Relaxed structures: InGaN2

Films of InGaN2 with (11-20) faces were cut to different thicknesses. Each has the bulk's composition, and bare surfaces. Indices refer to the conventional cell of the ordered crystal (P3m1). The in-plane lattice was held at the bulk's, and all atoms relaxed.

The (11-20) surface of InGaN2 (P3m1), 5.0 Å film, relaxed in LDA (Quantum ESPRESSO):
12
Lattice="5.449 0 0 0 5.7479 0 0 0 16.3241" pbc="T T F"
N 3.553 4.857 6.39
In 2.646 3.022 6.537
N 0.611 2.871 6.586
Ga 5.319 4.565 6.769
N 0.603 0.005 8.162
In 2.756 0.017 8.162
Ga 0.016 1.886 8.162
N 3.534 1.95 8.162
Ga 5.319 4.565 9.556
N 0.611 2.871 9.738
In 2.646 3.022 9.787
N 3.553 4.857 9.934

The (11-20) surface of InGaN2 (P3m1), 6.6 Å film, relaxed in LDA (Quantum ESPRESSO):
16
Lattice="5.449 0 0 0 5.7479 0 0 0 17.9862" pbc="T T F"
N 3.561 4.842 6.361
In 2.654 3.018 6.559
N 0.625 2.902 6.659
Ga 5.303 4.575 6.854
In 2.722 0.006 8.066
N 3.52 1.936 8.143
Ga 5.444 1.878 8.126
N 0.583 0.002 8.177
N 0.583 2.876 9.809
N 3.52 4.81 9.844
In 2.722 2.88 9.92
Ga 5.444 4.752 9.86
Ga 5.303 1.701 11.132
N 0.625 0.028 11.327
In 2.654 0.144 11.427
N 3.561 1.968 11.625

The (11-20) surface of InGaN2 (P3m1), 8.3 Å film, relaxed in LDA (Quantum ESPRESSO):
20
Lattice="5.449 0 0 0 5.7479 0 0 0 19.6483" pbc="T T F"
N 3.568 4.849 6.345
In 2.656 3.024 6.521
N 0.632 2.903 6.681
Ga 5.301 4.572 6.864
In 2.724 0.001 8.062
N 3.52 1.928 8.098
N 0.581 0.006 8.209
Ga 5.443 1.891 8.174
N 0.551 2.852 9.824
In 2.706 2.864 9.824
N 3.497 4.817 9.824
Ga 5.426 4.764 9.824
N 0.581 0.006 11.44
N 3.52 1.928 11.55
Ga 5.443 1.891 11.474
In 2.724 0.001 11.587
Ga 5.301 4.572 12.784
N 0.632 2.903 12.967
In 2.656 3.024 13.128
N 3.568 4.849 13.304

The (11-20) surface of InGaN2 (P3m1), 10.0 Å film, relaxed in LDA (Quantum ESPRESSO):
24
Lattice="5.449 0 0 0 5.7479 0 0 0 21.3104" pbc="T T F"
N 3.578 4.85 6.327
In 2.666 3.026 6.518
N 0.645 2.914 6.719
Ga 5.303 4.579 6.88
In 2.716 0.005 8.032
N 3.523 1.926 8.091
N 0.58 0.008 8.225
Ga 5.443 1.888 8.191
In 2.703 2.858 9.818
N 3.494 4.803 9.782
N 0.551 2.861 9.857
Ga 5.417 4.77 9.865
Ga 5.417 1.896 11.446
N 3.494 1.929 11.529
N 0.551 5.735 11.454
In 2.703 5.732 11.493
N 0.58 2.882 13.085
Ga 5.443 4.762 13.119
N 3.523 4.8 13.219
In 2.716 2.879 13.278
Ga 5.303 1.705 14.431
N 0.645 0.04 14.592
In 2.666 0.152 14.793
N 3.578 1.976 14.983
